Relaxed structures from a DFT study of Se on O's site in ZnInGaO4 (R3m)

They can include metastable forms and reference structures, such as a clean host or a free molecule. Learned potentials proposed many of the starting structures, and made any amorphous part.

A periodic cell (Ga9In9O35SeZn9, charge +3, net moment 1 μB), relaxed in HSE06:
63
Lattice="-4.966 -8.6013 0 4.966 -8.6013 0 -1.6553 -4.7785 8.5883" pbc="T T T"
Zn 1.652 -8.59 0.025
Zn 3.261 -5.71 0.034
Zn -3.322 -6.614 0.254
O -0.144 -15.473 0.593
O -1.777 -12.389 0.562
O 0.001 -9.564 0.576
O 3.272 -9.639 0.579
O -3.294 -9.506 0.568
O -1.533 -6.78 0.609
O 1.622 -6.691 0.574
O 0.009 -3.805 0.578
O 0.117 -11.553 2.34
O 1.66 -14.3 2.379
O 3.207 -11.56 2.435
Ga -0.057 -15.286 2.54
O -1.664 -14.308 2.46
Ga -1.64 -12.41 2.509
Ga -3.287 -9.557 2.525
Ga 0.031 -9.592 2.547
Ga 3.278 -9.61 2.535
O 1.665 -8.607 2.526
Ga 1.653 -6.677 2.525
O -0.015 -17.226 2.632
O -3.314 -11.459 2.577
O -1.626 -8.611 2.58
Ga -1.591 -6.689 2.599
O 0.017 -5.681 2.581
Ga -0.012 -3.793 2.55
Ga 1.642 -12.477 2.849
O 0.037 -15.156 4.435
O -1.545 -12.386 4.442
O -1.644 -18.214 4.499
O -3.273 -15.263 4.478
O -3.291 -9.564 4.49
O 0.027 -9.623 4.479
O -1.664 -6.615 4.492
O -4.994 -12.274 4.562
O 1.65 -12.418 4.658
In 0.031 -17.092 5.232
In -3.201 -11.463 5.417
In -1.633 -14.271 5.509
In -1.619 -8.575 5.492
In 1.648 -8.586 5.492
In 0.022 -5.687 5.515
In 1.677 -14.309 5.663
In 0.001 -11.435 5.699
In 3.286 -11.429 5.65
O -1.616 -16.215 6.533
O -3.284 -7.628 6.5
O -3.297 -13.302 6.566
O -1.69 -10.473 6.601
O 0.017 -7.604 6.564
O -1.594 -4.73 6.644
O -0.016 -13.374 6.651
O 1.68 -10.444 6.656
O -0.029 -18.748 6.849
Se -0.212 -17.66 8.262
Zn -2.088 -16.041 8.431
Zn -3.239 -13.431 8.522
Zn -3.168 -7.624 8.464
Zn -0.073 -7.61 8.527
Zn -1.633 -10.476 8.564
Zn -1.736 -4.942 8.572

A periodic cell (Ga9In9O35SeZn9, charge +2), relaxed in HSE06:
63
Lattice="-4.966 -8.6013 0 4.966 -8.6013 0 -1.6553 -4.7785 8.5883" pbc="T T T"
Zn -1.684 -14.307 0.041
Zn 1.635 -8.604 0.024
Zn -0.004 -5.702 0.003
Zn -0.062 -0.149 0.001
Zn -3.295 -6.547 0.29
O -0.134 -15.473 0.606
O -1.725 -12.383 0.561
O 0.004 -9.621 0.569
O 3.276 -9.631 0.571
O -3.295 -9.53 0.577
O -1.504 -6.867 0.633
O 1.63 -6.692 0.56
O 0.051 -3.796 0.574
O 0.129 -11.571 2.388
O 3.205 -11.567 2.421
Ga -0.055 -15.303 2.549
O -1.665 -14.307 2.472
O 1.667 -14.338 2.458
Ga -1.633 -12.407 2.506
Ga -3.298 -9.564 2.537
Ga 0.029 -9.615 2.532
Ga 3.27 -9.611 2.527
O 1.652 -8.607 2.51
Ga 1.637 -6.668 2.502
O -0.005 -5.671 2.535
Ga -0.01 -3.788 2.545
O -0.023 -17.237 2.609
O -3.308 -11.463 2.584
O -1.627 -8.641 2.615
Ga -1.59 -6.716 2.599
Ga 1.658 -12.501 2.86
O -3.339 -15.229 4.426
O 0.023 -15.16 4.437
O -1.671 -18.214 4.471
O -1.579 -12.36 4.452
O 0.02 -9.622 4.475
O -3.326 -9.54 4.496
O -1.651 -6.611 4.49
O -5.009 -12.267 4.552
O 1.658 -12.402 4.667
In -0.019 -17.072 5.306
In -1.67 -14.256 5.473
In -3.243 -11.425 5.46
In -1.633 -8.569 5.477
In 1.628 -8.562 5.463
In 0.004 -5.672 5.519
In 1.665 -14.294 5.647
In -0.011 -11.425 5.701
In 3.29 -11.395 5.677
O -1.712 -16.154 6.43
O -3.271 -7.596 6.494
O -0.035 -13.363 6.647
O -3.323 -13.287 6.569
O -1.698 -10.457 6.617
O -0.002 -7.599 6.56
O 1.662 -10.429 6.661
O -1.606 -4.717 6.653
O -0.029 -18.728 6.78
Se -0.063 -17.698 8.338
Zn -1.911 -16.156 8.382
Zn -3.241 -13.493 8.519
Zn -3.125 -7.611 8.453
Zn -0.018 -7.624 8.521

A periodic cell (Ga9In9O35SeZn9), relaxed in HSE06:
63
Lattice="-4.966 -8.6013 0 4.966 -8.6013 0 -1.6553 -4.7785 8.5883" pbc="T T T"
Zn -0.018 -5.724 0.021
Se 1.665 -12.435 0.32
O 1.662 -6.694 0.546
O -0.03 -15.341 0.587
O -1.725 -12.42 0.584
O -3.312 -9.557 0.569
O -0.037 -9.5 0.583
O 3.337 -9.508 0.587
O -1.648 -6.753 0.583
O 0.057 -3.797 0.583
O -0.008 -5.729 2.441
O 0.01 -17.208 2.537
O -1.648 -14.327 2.516
Ga -1.658 -12.414 2.548
Ga -0.009 -9.558 2.549
O 1.652 -8.61 2.517
Ga -1.657 -6.694 2.543
Ga 1.651 -6.686 2.507
Ga 0.003 -3.818 2.542
Ga 0 -15.302 2.556
O -3.307 -11.456 2.574
O -0.033 -11.448 2.586
O 3.335 -11.447 2.649
Ga -3.315 -9.554 2.553
Ga 3.32 -9.55 2.557
O -1.663 -8.61 2.572
O 1.651 -14.367 2.654
Ga 1.644 -12.417 2.677
O -3.34 -15.273 4.442
O -1.652 -18.126 4.503
O -0.027 -15.311 4.503
O -4.955 -12.474 4.473
O -1.64 -12.421 4.502
O 0.005 -9.571 4.503
O -3.326 -9.546 4.502
O -1.606 -6.675 4.474
O 1.622 -12.404 4.552
In -1.669 -14.322 5.505
In 1.656 -14.334 5.494
In -3.302 -11.476 5.492
In 3.309 -11.468 5.495
In -1.643 -8.603 5.495
In 1.638 -8.595 5.505
In -0.008 -17.197 5.601
In -0.017 -11.457 5.644
In 0.002 -5.734 5.56
O -1.741 -16.195 6.534
O -4.969 -10.593 6.514
O -3.243 -7.6 6.516
O -3.315 -13.375 6.601
O -0.005 -13.397 6.613
O -1.682 -10.496 6.626
O 1.669 -10.496 6.614
O -0.003 -7.642 6.601
O -1.662 -4.773 6.6
Zn -4.976 -10.876 8.437
Zn -3.009 -7.459 8.442
Zn -1.955 -16.074 8.468
Zn -3.301 -19.105 8.584
Zn -3.325 -13.39 8.559
Zn -0.003 -13.392 8.583
Zn 0.001 -7.628 8.559
Zn -1.654 -4.782 8.566

A periodic cell (Ga9In9O35SeZn9, charge +1, net moment 1 μB), relaxed in HSE06:
63
Lattice="-4.966 -8.6013 0 4.966 -8.6013 0 -1.6553 -4.7785 8.5883" pbc="T T T"
Zn -1.655 -14.322 0.005
Zn -4.955 -8.612 0.009
Zn 1.643 -8.609 0.004
Zn -0.015 -5.726 0.018
Se 1.532 -12.361 0.269
O -0.035 -15.34 0.591
O -1.735 -12.406 0.572
O -3.3 -9.564 0.568
O -0.054 -9.502 0.572
O 3.332 -9.507 0.591
O -1.652 -6.728 0.588
O 1.654 -6.69 0.552
O 0.032 -3.807 0.588
O 0.015 -17.212 2.546
O -1.643 -14.328 2.515
Ga -1.637 -12.423 2.525
O 0.091 -11.521 2.466
Ga -3.302 -9.563 2.545
Ga 0.009 -9.574 2.525
O 1.655 -8.615 2.517
Ga 1.648 -6.686 2.502
O -0.012 -5.727 2.471
Ga 0.005 -15.298 2.552
O 1.669 -14.332 2.582
O -3.295 -11.468 2.567
O 3.313 -11.483 2.579
Ga 3.318 -9.559 2.552
O -1.647 -8.615 2.565
Ga -1.644 -6.704 2.559
Ga 0.016 -3.825 2.558
Ga 1.714 -12.459 2.811
O -3.347 -15.27 4.427
O -1.652 -18.175 4.487
O 0.015 -15.286 4.487
O -4.972 -12.436 4.495
O -1.599 -12.39 4.47
O -3.318 -9.552 4.495
O -0.002 -9.623 4.47
O -1.646 -6.679 4.494
O 1.651 -12.422 4.636
In -0.013 -17.194 5.521
In -1.664 -14.307 5.456
In -3.293 -11.47 5.497
In -1.645 -8.615 5.499
In 1.627 -8.607 5.455
In 0.001 -5.734 5.549
In 1.658 -14.35 5.59
In 3.324 -11.462 5.592
In -0.01 -11.462 5.682
O -1.746 -16.193 6.463
O -3.303 -13.372 6.582
O -0.023 -13.407 6.627
O -4.945 -10.533 6.575
O -1.68 -10.498 6.627
O 1.669 -10.477 6.628
O -3.281 -7.65 6.572
O -0.001 -7.654 6.582
O -1.639 -4.786 6.635
Zn -2.105 -15.99 8.34
Zn -3.336 -13.358 8.548
Zn -4.983 -10.869 8.487
Zn -0.035 -7.636 8.547
Zn -3.021 -7.46 8.488

A periodic cell (Ga9In9O35SeZn9, charge +2, net moment 2 μB), relaxed in HSE06:
63
Lattice="-4.966 -8.6013 0 4.966 -8.6013 0 -1.6553 -4.7785 8.5883" pbc="T T T"
Zn -1.661 -14.329 0.026
Zn -4.915 -8.559 0.022
Zn 1.646 -8.591 0.025
Zn -0.007 -5.732 0.01
Se 1.621 -12.223 0.137
O -0.008 -15.295 0.594
O -1.702 -12.404 0.577
O -3.29 -9.567 0.57
O -0.065 -9.472 0.579
O 3.359 -9.467 0.589
O -1.657 -6.694 0.596
O 1.651 -6.678 0.564
O 0.031 -3.811 0.585
O 0.087 -11.514 2.428
O -1.645 -14.324 2.517
O 1.659 -14.258 2.517
O 3.239 -11.511 2.467
Ga -3.295 -9.562 2.537
Ga 0.004 -9.558 2.541
Ga 3.31 -9.553 2.544
O 1.654 -8.61 2.505
Ga 1.655 -6.686 2.521
O -0.001 -5.729 2.504
O 0.017 -17.2 2.559
Ga 0.007 -15.279 2.554
Ga -1.642 -12.422 2.551
O -3.305 -11.477 2.553
O -1.648 -8.594 2.574
Ga -1.651 -6.678 2.562
Ga -0.002 -3.83 2.562
Ga 1.658 -12.428 2.88
O -1.658 -18.198 4.476
O -3.306 -15.297 4.469
O 0.026 -15.286 4.494
O -5.003 -12.42 4.486
O -1.591 -12.395 4.481
O -3.3 -9.566 4.482
O 0.012 -9.63 4.475
O -1.673 -6.667 4.496
O 1.644 -12.411 4.684
In 0.009 -17.224 5.451
In -1.646 -14.312 5.484
In -3.294 -11.477 5.494
In -1.632 -8.623 5.473
In 1.637 -8.627 5.481
In 0.001 -5.737 5.537
In 1.654 -14.345 5.619
In 3.324 -11.466 5.642
In -0.018 -11.459 5.718
O -1.68 -16.245 6.559
O -3.303 -13.381 6.58
O -0.028 -13.418 6.65
O -4.937 -10.529 6.566
O -1.688 -10.493 6.628
O -3.275 -7.668 6.584
O 0.001 -7.657 6.585
O 1.67 -10.471 6.652
O -1.631 -4.801 6.652
Zn -2.175 -15.918 8.387
Zn -2.844 -7.34 8.432
Zn -3.351 -13.316 8.545
Zn -4.97 -10.789 8.498
Zn -0.014 -7.644 8.551

A periodic cell (Ga9In9O35SeZn9, charge +6), relaxed in DD-RSH-CAM:
63
Lattice="-4.966 -8.6013 0 4.966 -8.6013 0 -1.6553 -4.7785 8.5883" pbc="T T T"
Zn 0.078 -5.771 0.029
Zn -1.562 -14.42 0.065
Zn 1.782 -8.626 0.064
Zn -0.04 -17.171 0.231
Zn -3.192 -11.631 0.205
Zn -1.449 -8.61 0.208
O -1.287 -12.264 0.303
O 0.055 -9.941 0.3
O 0.074 -15.303 0.645
O -3.254 -9.581 0.582
O 3.364 -9.601 0.645
O -1.557 -6.721 0.622
O 1.724 -6.721 0.609
O 0.084 -3.88 0.622
O -1.579 -14.263 2.448
O 1.708 -14.235 2.415
O -3.122 -11.542 2.375
O 3.258 -11.55 2.413
O -1.488 -8.713 2.375
O 0.123 -11.529 2.517
O 1.64 -8.689 2.451
Ga -1.645 -6.732 2.512
Ga 1.77 -6.747 2.509
Ga 0.05 -3.796 2.512
O 0.083 -17.241 2.558
Ga 0.069 -15.274 2.609
Ga -3.205 -9.609 2.592
Ga 3.339 -9.61 2.609
O 0.067 -5.763 2.648
Ga -1.533 -12.438 2.823
Ga 0.082 -9.64 2.825
Ga 1.725 -12.454 2.931
O -4.893 -12.298 4.427
O -1.72 -6.801 4.428
O -1.629 -18.167 4.54
O -3.157 -15.37 4.485
O 0.028 -15.296 4.54
O -3.178 -9.624 4.486
O -1.575 -12.415 4.65
O 1.727 -12.456 4.739
O 0.04 -9.616 4.652
In 0.013 -5.732 4.798
In 0.124 -17.264 5.4
In -1.598 -14.309 5.617
In 1.669 -8.649 5.616
In 1.7 -14.387 5.694
In -3.245 -11.473 5.666
In 3.386 -11.467 5.694
In -1.611 -8.641 5.667
In 0.059 -11.493 5.82
O -1.496 -4.86 6.641
O -3.272 -13.411 6.699
O 0.041 -13.448 6.712
O -4.901 -10.474 6.654
O -1.626 -10.519 6.693
O 1.744 -10.497 6.712
O -3.302 -7.705 6.655
O 0.056 -7.646 6.699
O -1.618 -16.26 6.778
Zn -4.861 -14.384 7.252
Se -1.475 -16.341 8.482
Zn -4.887 -10.837 8.542
Zn -2.984 -7.54 8.545

A periodic cell (Ga9In9O35SeZn9, charge +5, net moment 1 μB), relaxed in DD-RSH-CAM:
63
Lattice="-4.966 -8.6013 0 4.966 -8.6013 0 -1.6553 -4.7785 8.5883" pbc="T T T"
Se 1.338 -13.815 0.001
Zn 1.644 -8.538 0.027
Zn 4.9 -8.66 0.174
O 0.213 -15.03 0.342
Zn -1.465 -8.691 0.28
O -3.28 -9.497 0.55
O -1.808 -6.734 0.491
O -1.744 -12.336 0.573
O 0.116 -9.62 0.636
O 3.27 -9.523 0.61
O 1.541 -6.641 0.569
O 0.035 -3.812 0.585
O -1.616 -14.344 2.342
O -0.006 -17.052 2.372
O 1.593 -14.192 2.419
O 0.106 -11.529 2.389
O 3.194 -11.493 2.39
Ga -1.619 -12.417 2.488
Ga -3.312 -9.488 2.528
O -1.627 -8.565 2.494
Ga 1.627 -6.651 2.511
Ga -1.714 -6.644 2.543
Ga -0.032 -3.792 2.522
Ga 0.056 -9.578 2.6
Ga 3.276 -9.51 2.559
O 1.658 -8.557 2.575
O -0.075 -5.699 2.567
Ga -0.011 -15.196 2.716
O -3.309 -11.418 2.654
Ga 1.645 -12.387 2.9
O -1.526 -12.461 4.412
O -1.593 -18.141 4.485
O -3.268 -15.199 4.452
O -5.041 -12.291 4.513
O -0.019 -9.59 4.491
O -3.392 -9.438 4.475
O -1.784 -6.608 4.503
O 0.018 -15.197 4.555
O 1.648 -12.427 4.703
In -3.187 -11.441 5.144
In -0.02 -5.722 5.368
In -0.019 -17.081 5.51
In -1.676 -8.559 5.537
In 1.62 -8.537 5.485
In -1.668 -14.276 5.598
In 3.224 -11.37 5.562
In 1.638 -14.307 5.719
In -0.036 -11.417 5.691
O -1.777 -10.489 6.521
O -0.036 -7.568 6.516
O -1.676 -16.216 6.581
O -3.362 -13.252 6.566
O 1.634 -10.405 6.626
O -0.027 -13.344 6.662
O -3.358 -7.628 6.683
O -1.453 -4.585 6.763
O -5.079 -10.376 6.9
Zn -4.745 -12.354 7.536
Zn -1.89 -16.137 8.493
Zn -1.775 -10.503 8.514
Zn -0.035 -7.584 8.485
Zn 1.441 -10.385 8.579
Zn -3.062 -7.492 8.58

A periodic cell (Ga9In9O35SeZn9, charge +4), relaxed in DD-RSH-CAM:
63
Lattice="-4.966 -8.6013 0 4.966 -8.6013 0 -1.6553 -4.7785 8.5883" pbc="T T T"
Zn 1.634 -8.566 0.034
Zn 3.146 -5.624 0.005
Zn 4.929 -8.67 0.145
Zn -1.442 -8.811 0.204
O 0.248 -14.933 0.331
O -1.646 -6.891 0.539
O -1.784 -12.342 0.594
O 0.137 -9.722 0.622
O -3.276 -9.532 0.568
O 3.287 -9.538 0.594
O 1.577 -6.659 0.563
O 0.025 -3.826 0.587
O -0.001 -17.044 2.349
O -1.61 -14.349 2.364
O 0.105 -11.57 2.444
O 3.189 -11.498 2.385
O 1.643 -14.233 2.496
Ga -1.632 -12.424 2.497
Ga -3.308 -9.504 2.522
Ga 3.27 -9.512 2.537
O -1.617 -8.629 2.549
Ga -1.685 -6.688 2.5
Ga 1.621 -6.65 2.508
O -0.066 -5.701 2.548
Ga -0.041 -3.804 2.525
Ga 0.052 -9.62 2.591
O 1.641 -8.564 2.551
Ga 0.023 -15.184 2.681
O -3.323 -11.43 2.671
Ga 1.666 -12.426 2.911
O -3.308 -15.172 4.448
O -1.554 -12.447 4.429
O -1.616 -18.135 4.45
O 0.011 -15.177 4.535
O -5.06 -12.284 4.507
O -0.01 -9.598 4.496
O -3.411 -9.435 4.47
O -1.757 -6.611 4.513
O 1.659 -12.413 4.721
In -3.219 -11.429 5.161
In -0.037 -5.683 5.447
In -0.047 -17.059 5.47
In -1.684 -8.551 5.515
In 1.602 -8.522 5.466
In -1.688 -14.258 5.575
In 3.235 -11.349 5.596
In 1.64 -14.304 5.704
In -0.037 -11.41 5.702
O -1.724 -16.167 6.511
O -1.787 -10.477 6.522
O -0.049 -7.572 6.528
O -3.417 -13.203 6.601
O 1.625 -10.385 6.629
O -0.04 -13.341 6.66
O -3.378 -7.617 6.671
O -0.152 -18.886 6.819
O -1.445 -4.555 6.784
Zn -4.662 -12.131 7.706
Se -0.4 -18.341 8.504
Zn -1.862 -16.259 8.454
Zn -1.774 -10.533 8.533
Zn -0.052 -7.609 8.492
Zn -3.089 -7.534 8.578

A periodic cell (Ga9In9O35SeZn9, charge +3, net moment 1 μB), relaxed in DD-RSH-CAM:
63
Lattice="-4.966 -8.6013 0 4.966 -8.6013 0 -1.6553 -4.7785 8.5883" pbc="T T T"
Zn 1.649 -8.603 0.029
Zn 3.26 -5.731 0.028
Zn -3.327 -6.372 0.376
O -0.139 -15.453 0.631
O -1.79 -12.415 0.577
O 3.302 -9.623 0.583
O -3.298 -9.526 0.582
O -0.027 -9.546 0.58
O -1.539 -6.762 0.642
O 1.628 -6.702 0.582
O -0.015 -3.811 0.583
O 1.653 -14.306 2.395
O 0.102 -11.552 2.354
O -1.675 -14.319 2.492
Ga -1.648 -12.427 2.512
O 3.207 -11.563 2.473
Ga -3.283 -9.571 2.516
Ga 0.024 -9.595 2.543
Ga 3.277 -9.619 2.525
O 1.664 -8.62 2.519
Ga 1.655 -6.688 2.531
Ga -0.017 -3.804 2.545
Ga -0.078 -15.302 2.557
O -3.32 -11.473 2.566
O -1.628 -8.62 2.588
Ga -1.567 -6.701 2.609
O 0.035 -5.684 2.58
O -0.013 -17.239 2.658
Ga 1.634 -12.473 2.841
O 0.027 -15.176 4.441
O -1.544 -12.4 4.438
O -1.655 -18.22 4.494
O -3.266 -15.29 4.493
O -3.27 -9.594 4.477
O 0.029 -9.633 4.476
O -1.634 -6.619 4.482
O 1.638 -12.431 4.646
O -4.982 -12.282 4.569
In 0.047 -17.124 5.179
In -3.186 -11.485 5.409
In -1.629 -14.279 5.51
In -1.603 -8.591 5.476
In 1.64 -8.608 5.492
In 0.03 -5.701 5.536
In 1.685 -14.316 5.637
In 3.28 -11.447 5.619
In -0.001 -11.452 5.692
O -3.25 -7.631 6.447
O -1.615 -16.238 6.546
O -0.011 -13.393 6.642
O -3.287 -13.324 6.561
O -1.682 -10.489 6.593
O 1.683 -10.467 6.642
O 0.025 -7.62 6.571
O -1.601 -4.739 6.629
O -0.041 -18.674 6.813
Se -0.237 -17.531 8.149
Zn -3.118 -7.573 8.399
Zn -2.158 -16.007 8.453
Zn -3.279 -13.38 8.541
Zn -1.63 -10.489 8.572
Zn -0.084 -7.626 8.553
Zn -1.702 -4.886 8.575

A periodic cell (Ga9In9O35SeZn9, charge +2), relaxed in DD-RSH-CAM:
63
Lattice="-4.966 -8.6013 0 4.966 -8.6013 0 -1.6553 -4.7785 8.5883" pbc="T T T"
Zn -1.685 -14.314 0.037
Zn 1.633 -8.611 0.025
Zn -0.001 -5.708 0.005
Zn -3.293 -6.454 0.428
O -0.138 -15.469 0.645
O -1.718 -12.388 0.571
O -0.008 -9.619 0.574
O 3.29 -9.625 0.577
O -3.301 -9.525 0.587
O 1.631 -6.693 0.573
O 0.044 -3.794 0.579
O -1.497 -6.864 0.668
O 0.119 -11.569 2.416
O 3.203 -11.573 2.44
O -1.676 -14.306 2.485
O 1.667 -14.348 2.464
Ga -1.634 -12.412 2.505
Ga -3.297 -9.568 2.536
Ga 0.027 -9.62 2.534
Ga 3.264 -9.617 2.52
O 1.647 -8.614 2.499
Ga 1.636 -6.67 2.511
O 0.004 -5.667 2.533
Ga -0.014 -3.791 2.536
O -0.026 -17.247 2.631
Ga -0.082 -15.31 2.567
O -3.311 -11.467 2.568
O -1.626 -8.653 2.611
Ga -1.563 -6.726 2.62
Ga 1.652 -12.501 2.855
O -3.345 -15.238 4.43
O 0.016 -15.166 4.438
O -1.578 -12.375 4.45
O -1.686 -18.22 4.459
O -3.313 -9.554 4.489
O 0.021 -9.618 4.482
O -1.636 -6.618 4.49
O -5.002 -12.268 4.552
O 1.653 -12.415 4.661
In -0.02 -17.085 5.263
In -3.228 -11.441 5.433
In -1.673 -14.264 5.483
In -1.629 -8.577 5.483
In 1.626 -8.566 5.471
In 0.009 -5.678 5.535
In 1.667 -14.297 5.636
In 3.284 -11.403 5.644
In -0.009 -11.433 5.691
O -1.722 -16.155 6.412
O -3.258 -7.59 6.463
O -0.03 -13.368 6.635
O -3.319 -13.291 6.557
O -1.696 -10.472 6.604
O 1.665 -10.447 6.648
O -0.002 -7.603 6.562
O -1.612 -4.716 6.633
O -0.049 -18.651 6.726
Se -0.052 -17.679 8.278
Zn -1.919 -16.149 8.372
Zn -3.101 -7.589 8.421
Zn -3.251 -13.468 8.531
Zn -0.013 -7.622 8.545
Zn -1.708 -4.896 8.582

A periodic cell (Ga9In9O35SeZn9), relaxed in DD-RSH-CAM:
63
Lattice="-4.966 -8.6013 0 4.966 -8.6013 0 -1.6553 -4.7785 8.5883" pbc="T T T"
Zn -1.644 -14.326 0.003
Zn 1.652 -8.615 0.002
Zn -0.019 -5.723 0.028
Se 1.665 -12.433 0.331
O -0.024 -15.344 0.595
O -1.723 -12.414 0.593
O -3.31 -9.557 0.577
O -0.042 -9.504 0.592
O 3.343 -9.511 0.595
O -1.652 -6.756 0.592
O 1.661 -6.693 0.559
O 0.058 -3.793 0.592
O -0.008 -5.729 2.444
O 0.01 -17.208 2.541
O -1.647 -14.327 2.515
O 1.652 -8.611 2.516
Ga -1.658 -6.694 2.546
Ga 1.65 -6.686 2.511
Ga 0.003 -3.817 2.546
Ga 0.001 -15.301 2.559
Ga -1.658 -12.413 2.551
O -3.307 -11.456 2.572
O -0.032 -11.449 2.593
O 3.334 -11.449 2.65
Ga -3.314 -9.554 2.557
Ga -0.01 -9.559 2.551
Ga 3.32 -9.552 2.559
O -1.663 -8.61 2.571
O 1.651 -14.365 2.654
Ga 1.644 -12.417 2.699
O -3.341 -15.273 4.439
O -1.656 -18.129 4.501
O -0.025 -15.306 4.501
O -4.956 -12.472 4.472
O -1.645 -12.423 4.502
O 0.004 -9.566 4.502
O -3.323 -9.549 4.5
O -1.608 -6.675 4.472
O 1.627 -12.407 4.559
In -1.67 -14.322 5.5
In 1.656 -14.335 5.497
In -3.303 -11.477 5.487
In 3.31 -11.468 5.498
In -1.643 -8.602 5.49
In 1.637 -8.595 5.5
In 0.001 -5.734 5.549
In -0.009 -17.197 5.584
In -0.018 -11.456 5.635
O -1.743 -16.195 6.516
O -4.969 -10.594 6.5
O -3.242 -7.6 6.502
O -3.317 -13.378 6.593
O -0.008 -13.393 6.605
O -1.678 -10.498 6.615
O 1.665 -10.497 6.607
O -0.003 -7.639 6.593
O -1.658 -4.775 6.596
Zn -4.974 -10.879 8.429
Zn -3.003 -7.458 8.432
Zn -1.959 -16.072 8.457
Zn -3.322 -13.388 8.565
Zn 0.001 -7.631 8.565
Zn -1.654 -4.781 8.576

A periodic cell (Ga9In9O35SeZn9, charge +1, net moment 1 μB), relaxed in DD-RSH-CAM:
63
Lattice="-4.966 -8.6013 0 4.966 -8.6013 0 -1.6553 -4.7785 8.5883" pbc="T T T"
Zn -1.651 -14.315 0.027
Zn -4.952 -8.61 0.025
Zn 1.638 -8.617 0.026
Zn -0.015 -5.727 0.024
Se 1.596 -12.39 0.174
O -0.019 -15.341 0.602
O -1.728 -12.396 0.597
O -3.301 -9.564 0.584
O -0.062 -9.51 0.596
O 3.343 -9.517 0.602
O -1.64 -6.748 0.601
O 1.655 -6.691 0.566
O 0.056 -3.809 0.601
Ga 0.005 -15.284 2.546
O -1.645 -14.324 2.509
O 1.663 -14.272 2.537
Ga -1.642 -12.419 2.539
O 0.081 -11.516 2.504
O 3.258 -11.508 2.537
Ga -3.303 -9.562 2.545
Ga 0.001 -9.573 2.538
Ga 3.306 -9.566 2.545
O 1.65 -8.616 2.507
Ga 1.647 -6.686 2.507
O -0.013 -5.727 2.471
O 0.008 -17.208 2.558
O -3.308 -11.468 2.574
O -1.655 -8.605 2.574
Ga -1.652 -6.686 2.555
Ga -0.002 -3.828 2.556
Ga 1.661 -12.429 2.866
O -3.341 -15.275 4.428
O -1.661 -18.19 4.475
O 0.025 -15.272 4.475
O -4.993 -12.434 4.483
O -1.606 -12.397 4.481
O -3.312 -9.556 4.488
O 0.001 -9.614 4.48
O -1.66 -6.663 4.482
O 1.642 -12.417 4.677
In -0.007 -17.2 5.465
In -1.663 -14.312 5.46
In -3.301 -11.475 5.481
In -1.643 -8.607 5.481
In 1.63 -8.609 5.46
In -0.003 -5.733 5.536
In 1.655 -14.343 5.609
In 3.316 -11.464 5.61
In -0.019 -11.456 5.699
O -1.73 -16.204 6.456
O -4.948 -10.547 6.538
O -3.271 -7.644 6.535
O -3.309 -13.376 6.568
O -0.032 -13.409 6.635
O -1.689 -10.493 6.616
O 1.666 -10.47 6.637
O -0.002 -7.649 6.569
O -1.636 -4.789 6.636
Zn -2.062 -16.014 8.364
Zn -4.958 -10.886 8.47
Zn -2.982 -7.466 8.467
Zn -3.328 -13.373 8.557
Zn -0.016 -7.637 8.558

A periodic cell (Ga9In9O35SeZn9, charge +2, net moment 2 μB), relaxed in DD-RSH-CAM:
63
Lattice="-4.966 -8.6013 0 4.966 -8.6013 0 -1.6553 -4.7785 8.5883" pbc="T T T"
Zn -1.658 -14.325 0.027
Zn -4.923 -8.559 0.033
Zn 1.646 -8.591 0.028
Zn -0.007 -5.73 0.014
Se 1.599 -12.232 0.059
O -0.005 -15.297 0.606
O -1.707 -12.401 0.591
O -3.291 -9.566 0.579
O -0.069 -9.467 0.592
O 3.361 -9.468 0.603
O -1.664 -6.684 0.607
O 1.653 -6.677 0.575
O 0.025 -3.81 0.6
O 0.087 -11.51 2.436
O -1.643 -14.324 2.519
O 1.658 -14.243 2.516
O 3.241 -11.506 2.483
Ga -3.294 -9.56 2.542
Ga 0.004 -9.555 2.543
Ga 3.308 -9.553 2.549
O 1.654 -8.608 2.504
Ga 1.658 -6.686 2.525
O 0.002 -5.732 2.51
O 0.018 -17.196 2.565
Ga 0.011 -15.272 2.558
Ga -1.64 -12.421 2.553
O -3.306 -11.474 2.556
O -1.651 -8.588 2.571
Ga -1.655 -6.67 2.567
Ga -0.006 -3.831 2.567
Ga 1.658 -12.415 2.87
O -1.661 -18.191 4.48
O -3.298 -15.303 4.475
O 0.025 -15.287 4.5
O -4.998 -12.434 4.486
O -1.591 -12.398 4.482
O -3.292 -9.567 4.485
O 0.012 -9.626 4.475
O -1.67 -6.668 4.499
O 1.645 -12.413 4.676
In 0.015 -17.232 5.437
In -1.645 -14.307 5.481
In -3.29 -11.487 5.486
In -1.626 -8.624 5.474
In 1.634 -8.631 5.481
In 0.005 -5.74 5.541
In 1.658 -14.344 5.615
In 3.326 -11.475 5.628
In -0.018 -11.459 5.708
O -4.935 -10.552 6.538
O -1.675 -16.248 6.561
O -3.298 -13.388 6.579
O -0.024 -13.417 6.637
O -1.683 -10.497 6.616
O 1.673 -10.476 6.638
O -3.268 -7.665 6.575
O 0.006 -7.659 6.584
O -1.632 -4.805 6.647
Zn -2.206 -15.897 8.387
Zn -2.849 -7.338 8.436
Zn -4.974 -10.807 8.476
Zn -3.347 -13.307 8.561
Zn -0.022 -7.653 8.57
